Relaxed structures: Rb2TeCl6

Films of Rb2TeCl6 with (111) faces were cut to different thicknesses. Each has the bulk's composition, and bare surfaces. The in-plane lattice was held at the bulk's, and all atoms relaxed.

Rb2TeCl6 (Fm-3m), relaxed in PBE (GPAW):
{"group": "Fm-3m", "cell": {"a": 10.482}, "sites": [["Cl", "24e", 0, 0, 0.2442], ["Rb", "8c", 0.25, 0.25, 0.25], ["Te", "4a", 0, 0, 0]]}

The (111) surface of Rb2TeCl6 (Fm-3m), 6.1 Å film, relaxed in PBE (GPAW):
9
Lattice="7.4123 0 0 -3.7062 6.4193 0 0 0 16.0438" pbc="T T F"
Cl 3.706 0.035 6.553
Cl 1.884 3.192 6.553
Cl 5.529 3.192 6.553
Rb 0 0 6.811
Te 3.706 2.14 8.022
Rb 0 4.28 9.233
Cl 1.884 1.088 9.491
Cl 5.529 1.088 9.491
Cl 3.706 4.244 9.491

The (111) surface of Rb2TeCl6 (Fm-3m), 12.2 Å film, relaxed in PBE (GPAW):
18
Lattice="7.4123 0 0 -3.7062 6.4193 0 0 0 22.1315" pbc="T T F"
Cl 3.706 0.024 6.533
Cl 1.873 3.198 6.533
Cl 5.539 3.198 6.533
Rb 0 0 6.834
Te 3.706 2.14 7.948
Cl 1.907 1.101 9.484
Cl 5.505 1.101 9.484
Cl 3.706 4.217 9.484
Rb 0 4.28 9.581
Rb 3.706 2.14 12.55
Cl 0 2.202 12.647
Cl -1.799 5.318 12.647
Cl 1.799 5.318 12.647
Te 0 4.28 14.183
Rb 0 0 15.297
Cl -1.833 3.221 15.598
Cl 1.833 3.221 15.598
Cl 0 6.396 15.598

The (111) surface of Rb2TeCl6 (Fm-3m), 18.3 Å film, relaxed in PBE (GPAW):
27
Lattice="7.4123 0 0 -3.7062 6.4193 0 0 0 28.2192" pbc="T T F"
Cl 3.706 0.023 6.525
Cl 1.873 3.198 6.525
Cl 5.54 3.198 6.525
Rb 0 0 6.824
Te 3.706 2.14 7.94
Cl 1.908 1.101 9.474
Cl 5.504 1.101 9.474
Cl 3.706 4.216 9.474
Rb 0 4.28 9.554
Rb 3.706 2.14 12.557
Cl 0 2.191 12.628
Cl -1.809 5.324 12.628
Cl 1.809 5.324 12.628
Te 0 4.28 14.11
Cl -1.809 3.235 15.591
Cl 1.809 3.235 15.591
Cl 0 6.368 15.591
Rb 0 0 15.662
Cl 1.798 1.038 18.745
Cl 5.614 1.038 18.745
Rb 0 4.28 18.665
Cl 3.706 4.343 18.745
Te 0 0 20.279
Rb 3.706 2.14 21.395
Cl 0 2.117 21.694
Cl -1.873 5.361 21.694
Cl 1.873 5.361 21.694
